Cubic MgNi2Ga from first principles

MgNi2Ga was modelled from MgPd2Ga (Fm-3m) by replacing Pd by Ni, then rearranging the Mg and Ga atoms into a pattern of space group Pm-3m.

Structure relaxed by r2SCAN in our DFT code. Also run on that structure: the hybrid HSE06 (our DFT code). Relaxed separately: PBEsol (our DFT code) and the machine-learned potential MACE-MPA-0.

Computing times, on virtual CPUs of a shared AMD EPYC server
Method | k-points | One run
r2SCAN (our DFT code) | 5×5×5 | 30 s on 1 CPU
r2SCAN (GPAW) | 5×5×5 | not given
PBEsol (our DFT code) | 5×5×5 | 20 s on 1 CPU
r2SCAN+rVV10 (our DFT code) | 5×5×5 | 17 s on 1 CPU
HSE06 (our DFT code) | 5×5×5 | 41 s on 8 CPUs
MACE-MPA-0 | n/a | under 1 s on 1 CPU
One run is the wall time to compute the 16-atom cell from scratch, at fixed geometry with those k-points, plus any analysis of its bands, orbitals and charges, which differs between methods.

The properties listed below are for a state with no moment on Ni. HSE06 tends to make a metal's bands too wide and its moments too large, so a GGA is often nearer to measurement. The density of states is a broadened average over interpolated bands, and can be 20% or more from the value at the Fermi level itself.

Property | r2SCAN | HSE06 | PBEsol | MACE-MPA-0
Formation energy (eV/atom) | −0.292 | n/a | −0.326 | −0.326
Volume per atom (Å³) | 12.76 | n/a | 12.70 | 13.22
Bulk modulus (GPa) | n/a | n/a | 123 | 109
Density of states within 0.4 eV of E_F (states/eV per atom) | 0.53 | 0.41 | 0.54 | n/a
Shear modulus (GPa) | n/a | n/a | 46 | 41

It has no band gap in r2SCAN, and the states at the Fermi level are mainly Ni d. It has none in HSE06 either.

At 0 K, PBEsol finds no imaginary vibration at the zone centre. In r2SCAN another ordering, of space group Fm-3m, lies 9 meV/atom lower.

The crystal is cubic (Pm-3m). Its primitive cell in fractional coordinates:
a, b, c = 5.889, 5.889, 5.889 Å; α, β, γ = 90°, 90°, 90°
Mg 0 0 0
Mg 0 0.5 0.5
Mg 0.5 0 0.5
Mg 0 0 0.5
Ga 0.5 0.5 0
Ga 0.5 0.5 0.5
Ga 0.5 0 0
Ga 0 0.5 0
Ni 0.2647 0.2647 0.2353
Ni 0.2647 0.7353 0.7647
Ni 0.7353 0.2647 0.7647
Ni 0.7353 0.7353 0.2353
Ni 0.7353 0.7353 0.7647
Ni 0.7353 0.2647 0.2353
Ni 0.2647 0.7353 0.2353
Ni 0.2647 0.2647 0.7647